Relaxed structures: C6H8FNO2

In C6H8FNO2, every O atom was replaced by S, Se or Te. Each began in the structure of C6H8FNO2, and the atoms and the lattice relaxed within its symmetry.

C6H8FNO2 (P41), relaxed in HSE06+D3 (VASP):
{"group": "P4_1", "cell": {"a": 6.55, "c": 13.942}, "sites": [["C", "4a", 0.0314, 0.6648, 0.3518], ["C", "4a", 0.0721, 0.3406, 0.3856], ["C", "4a", 0.0922, 0.7434, 0.8184], ["C", "4a", 0.1173, 0.3721, 0.7698], ["C", "4a", 0.18, 0.5862, 0.7525], ["C", "4a", 0.2678, 0.414, 0.3367], ["F", "4a", 0.006, 0.9054, 0.7657], ["H", "4a", 0.0173, 0.8184, 0.3802], ["H", "4a", 0.1036, 0.2327, 0.4427], ["H", "4a", 0.1168, 0.439, 0.6274], ["H", "4a", 0.1899, 0.2149, 0.1113], ["H", "4a", 0.2299, 0.2536, 0.7581], ["H", "4a", 0.2937, 0.3411, 0.2675], ["H", "4a", 0.3337, 0.6154, 0.7275], ["H", "4a", 0.3889, 0.6008, 0.1331], ["N", "4a", 0.0395, 0.483, 0.6872], ["O", "4a", 0.0066, 0.4763, 0.9266], ["O", "4a", 0.2362, 0.6294, 0.3255]]}

C6H8FNO2 (P41), relaxed in rVV10 (our DFT code):
{"group": "P4_1", "cell": {"a": 6.522, "c": 13.776}, "sites": [["C", "4a", 0.0317, 0.6666, 0.3518], ["C", "4a", 0.073, 0.3359, 0.3871], ["C", "4a", 0.0963, 0.7471, 0.8198], ["C", "4a", 0.1208, 0.3722, 0.7691], ["C", "4a", 0.1855, 0.5893, 0.7525], ["C", "4a", 0.2709, 0.4082, 0.3365], ["F", "4a", 0.0082, 0.9141, 0.7648], ["H", "4a", 0.019, 0.8219, 0.3806], ["H", "4a", 0.105, 0.2279, 0.4456], ["H", "4a", 0.125, 0.4415, 0.624], ["H", "4a", 0.1834, 0.219, 0.1136], ["H", "4a", 0.2343, 0.252, 0.7571], ["H", "4a", 0.2959, 0.3341, 0.266], ["H", "4a", 0.3414, 0.6189, 0.7274], ["H", "4a", 0.3841, 0.596, 0.1338], ["N", "4a", 0.0425, 0.4861, 0.6841], ["O", "4a", 0.0053, 0.4758, 0.9299], ["O", "4a", 0.2406, 0.6287, 0.3238]]}

C6H8FNO2 (P41), relaxed in r2SCAN+D3(BJ)-ATM (our DFT code):
{"group": "P4_1", "cell": {"a": 6.529, "c": 13.896}, "sites": [["C", "4a", 0.0331, 0.6676, 0.3523], ["C", "4a", 0.074, 0.341, 0.386], ["C", "4a", 0.0912, 0.7426, 0.8185], ["C", "4a", 0.1161, 0.3697, 0.7696], ["C", "4a", 0.1789, 0.585, 0.7522], ["C", "4a", 0.2706, 0.4146, 0.3369], ["F", "4a", 0.0029, 0.9051, 0.7654], ["H", "4a", 0.0189, 0.8215, 0.3811], ["H", "4a", 0.1057, 0.2325, 0.4432], ["H", "4a", 0.1148, 0.4371, 0.627], ["H", "4a", 0.1893, 0.2141, 0.1112], ["H", "4a", 0.2288, 0.2506, 0.7574], ["H", "4a", 0.2955, 0.3423, 0.2672], ["H", "4a", 0.3327, 0.614, 0.7263], ["H", "4a", 0.3898, 0.5976, 0.1335], ["N", "4a", 0.0356, 0.4814, 0.6866], ["O", "4a", 0.0049, 0.4744, 0.9278], ["O", "4a", 0.2395, 0.6318, 0.3256]]}

C6H8FNS2 (P41), relaxed in rVV10 (our DFT code):
{"group": "P4_1", "cell": {"a": 6.823, "c": 15.028}, "sites": [["C", "4a", 0.0467, 0.6559, 0.3411], ["C", "4a", 0.0569, 0.2931, 0.3834], ["C", "4a", 0.1057, 0.3911, 0.7691], ["C", "4a", 0.1169, 0.7546, 0.822], ["C", "4a", 0.1862, 0.5938, 0.7608], ["C", "4a", 0.2555, 0.3229, 0.3362], ["F", "4a", 0.062, 0.9234, 0.7677], ["H", "4a", 0.0453, 0.8125, 0.357], ["H", "4a", 0.0695, 0.1757, 0.433], ["H", "4a", 0.1246, 0.4788, 0.6383], ["H", "4a", 0.1927, 0.2399, 0.1129], ["H", "4a", 0.2079, 0.2717, 0.7549], ["H", "4a", 0.243, 0.7428, 0.0231], ["H", "4a", 0.2717, 0.6249, 0.1291], ["H", "4a", 0.3385, 0.6069, 0.7394], ["N", "4a", 0.0457, 0.5176, 0.694], ["S", "4a", 0.0091, 0.4816, 0.9432], ["S", "4a", 0.2984, 0.5844, 0.3125]]}

C6H8FNS2 (P41), relaxed in r2SCAN+D3(BJ) (our DFT code):
{"group": "P4_1", "cell": {"a": 6.842, "c": 14.93}, "sites": [["C", "4a", 0.0456, 0.6568, 0.342], ["C", "4a", 0.0568, 0.2982, 0.3833], ["C", "4a", 0.1042, 0.3896, 0.7694], ["C", "4a", 0.1148, 0.7504, 0.8216], ["C", "4a", 0.1835, 0.5903, 0.7607], ["C", "4a", 0.2529, 0.3291, 0.3355], ["F", "4a", 0.0599, 0.9144, 0.7681], ["H", "4a", 0.0431, 0.8117, 0.3583], ["H", "4a", 0.0709, 0.1811, 0.4324], ["H", "4a", 0.1191, 0.4763, 0.6389], ["H", "4a", 0.1984, 0.2366, 0.1126], ["H", "4a", 0.2055, 0.2716, 0.7548], ["H", "4a", 0.251, 0.7475, 0.022], ["H", "4a", 0.277, 0.628, 0.1275], ["H", "4a", 0.3339, 0.6034, 0.7388], ["N", "4a", 0.0433, 0.5144, 0.695], ["S", "4a", 0.0097, 0.4808, 0.9431], ["S", "4a", 0.2942, 0.5877, 0.3136]]}

C6H8FNS2 (P41), relaxed in r2SCAN+D3(BJ)-ATM (our DFT code):
{"group": "P4_1", "cell": {"a": 6.878, "c": 14.998}, "sites": [["C", "4a", 0.0424, 0.6597, 0.343], ["C", "4a", 0.0575, 0.3025, 0.3831], ["C", "4a", 0.1028, 0.3878, 0.7692], ["C", "4a", 0.1105, 0.7475, 0.8203], ["C", "4a", 0.1784, 0.5886, 0.7594], ["C", "4a", 0.2539, 0.3371, 0.3369], ["F", "4a", 0.0529, 0.9099, 0.7674], ["H", "4a", 0.0369, 0.8136, 0.3596], ["H", "4a", 0.0718, 0.1854, 0.4318], ["H", "4a", 0.1099, 0.4731, 0.639], ["H", "4a", 0.2005, 0.2326, 0.1104], ["H", "4a", 0.2045, 0.2718, 0.7538], ["H", "4a", 0.2565, 0.2611, 0.2733], ["H", "4a", 0.2856, 0.6282, 0.1292], ["H", "4a", 0.327, 0.6032, 0.7362], ["N", "4a", 0.0369, 0.5106, 0.6955], ["S", "4a", 0.0145, 0.4795, 0.9428], ["S", "4a", 0.2919, 0.5953, 0.3167]]}

C6H8FNSe2 (P41), relaxed in rVV10 (our DFT code):
{"group": "P4_1", "cell": {"a": 6.944, "c": 15.428}, "sites": [["C", "4a", 0.0535, 0.2815, 0.3827], ["C", "4a", 0.0541, 0.656, 0.336], ["C", "4a", 0.0962, 0.3954, 0.7679], ["C", "4a", 0.1188, 0.7531, 0.8228], ["C", "4a", 0.1797, 0.5934, 0.7624], ["C", "4a", 0.2503, 0.2977, 0.3385], ["F", "4a", 0.0746, 0.9229, 0.7696], ["H", "4a", 0.0561, 0.1661, 0.4313], ["H", "4a", 0.0574, 0.8111, 0.3485], ["H", "4a", 0.1188, 0.4898, 0.6414], ["H", "4a", 0.1956, 0.278, 0.7525], ["H", "4a", 0.2017, 0.2423, 0.1125], ["H", "4a", 0.2182, 0.7507, 0.0273], ["H", "4a", 0.2451, 0.6351, 0.1311], ["H", "4a", 0.33, 0.6024, 0.7415], ["N", "4a", 0.0411, 0.5262, 0.696], ["Se", "4a", 0.0098, 0.4764, 0.9472], ["Se", "4a", 0.3205, 0.5696, 0.3083]]}

C6H8FNSe2 (P41), relaxed in r2SCAN+D3(BJ)-ATM (our DFT code):
{"group": "P4_1", "cell": {"a": 7.008, "c": 15.368}, "sites": [["C", "4a", 0.0495, 0.6573, 0.3381], ["C", "4a", 0.0507, 0.2905, 0.3825], ["C", "4a", 0.0949, 0.3932, 0.7681], ["C", "4a", 0.1165, 0.7465, 0.8214], ["C", "4a", 0.1756, 0.5883, 0.7612], ["C", "4a", 0.245, 0.3097, 0.3386], ["F", "4a", 0.0699, 0.9095, 0.7695], ["H", "4a", 0.05, 0.8099, 0.3513], ["H", "4a", 0.055, 0.1755, 0.4304], ["H", "4a", 0.1072, 0.4851, 0.6419], ["H", "4a", 0.1925, 0.278, 0.7516], ["H", "4a", 0.2098, 0.2394, 0.1104], ["H", "4a", 0.2337, 0.7561, 0.0269], ["H", "4a", 0.2559, 0.6423, 0.1306], ["H", "4a", 0.3221, 0.5978, 0.7388], ["N", "4a", 0.0358, 0.5205, 0.6974], ["Se", "4a", 0.0158, 0.476, 0.9466], ["Se", "4a", 0.3109, 0.5766, 0.3122]]}

C6H8FNTe2 (P41), relaxed in rVV10 (our DFT code):
{"group": "P4_1", "cell": {"a": 7.184, "c": 16.023}, "sites": [["C", "4a", 0.0498, 0.2717, 0.3821], ["C", "4a", 0.0614, 0.6554, 0.3316], ["C", "4a", 0.0809, 0.4028, 0.7663], ["C", "4a", 0.1136, 0.7498, 0.8223], ["C", "4a", 0.1626, 0.5946, 0.7625], ["C", "4a", 0.2433, 0.2765, 0.3428], ["F", "4a", 0.0773, 0.9174, 0.771], ["H", "4a", 0.0412, 0.1586, 0.4282], ["H", "4a", 0.0648, 0.807, 0.3396], ["H", "4a", 0.0957, 0.5031, 0.6454], ["H", "4a", 0.177, 0.2912, 0.7484], ["H", "4a", 0.1969, 0.7577, 0.0344], ["H", "4a", 0.2128, 0.2378, 0.1087], ["H", "4a", 0.2221, 0.6513, 0.1357], ["H", "4a", 0.3062, 0.602, 0.7401], ["N", "4a", 0.0246, 0.5345, 0.6995], ["Te", "4a", 0.0133, 0.4707, 0.9522], ["Te", "4a", 0.3451, 0.5561, 0.3068]]}

C6H8FNTe2 (P41), relaxed in r2SCAN+D3(BJ) (our DFT code):
{"group": "P4_1", "cell": {"a": 7.237, "c": 15.87}, "sites": [["C", "4a", 0.0443, 0.2772, 0.3826], ["C", "4a", 0.0586, 0.6525, 0.3327], ["C", "4a", 0.0811, 0.4031, 0.7662], ["C", "4a", 0.1156, 0.7458, 0.8215], ["C", "4a", 0.1628, 0.5913, 0.7618], ["C", "4a", 0.2357, 0.2809, 0.3428], ["F", "4a", 0.0784, 0.9069, 0.7712], ["H", "4a", 0.0362, 0.1644, 0.4282], ["H", "4a", 0.0623, 0.8018, 0.341], ["H", "4a", 0.0912, 0.5019, 0.6451], ["H", "4a", 0.1745, 0.2925, 0.7477], ["H", "4a", 0.2035, 0.7676, 0.034], ["H", "4a", 0.219, 0.239, 0.1079], ["H", "4a", 0.2238, 0.6611, 0.1353], ["H", "4a", 0.3041, 0.5973, 0.7389], ["N", "4a", 0.0247, 0.533, 0.7], ["Te", "4a", 0.0182, 0.472, 0.9518], ["Te", "4a", 0.3356, 0.5541, 0.3092]]}

C6H8FNTe2 (P41), relaxed in r2SCAN+D3(BJ)-ATM (our DFT code):
{"group": "P4_1", "cell": {"a": 7.266, "c": 15.939}, "sites": [["C", "4a", 0.0437, 0.2789, 0.3819], ["C", "4a", 0.0569, 0.6536, 0.3334], ["C", "4a", 0.0815, 0.4013, 0.7667], ["C", "4a", 0.1151, 0.7436, 0.8207], ["C", "4a", 0.1623, 0.589, 0.7617], ["C", "4a", 0.2348, 0.2838, 0.3428], ["F", "4a", 0.0773, 0.9033, 0.7702], ["H", "4a", 0.0354, 0.1659, 0.427], ["H", "4a", 0.0603, 0.8022, 0.3421], ["H", "4a", 0.0902, 0.498, 0.6459], ["H", "4a", 0.1748, 0.2911, 0.7485], ["H", "4a", 0.2068, 0.767, 0.0342], ["H", "4a", 0.2206, 0.2381, 0.1066], ["H", "4a", 0.2274, 0.6627, 0.1354], ["H", "4a", 0.3028, 0.5951, 0.7386], ["N", "4a", 0.0244, 0.5295, 0.7005], ["Te", "4a", 0.02, 0.4724, 0.9515], ["Te", "4a", 0.3333, 0.5567, 0.31]]}
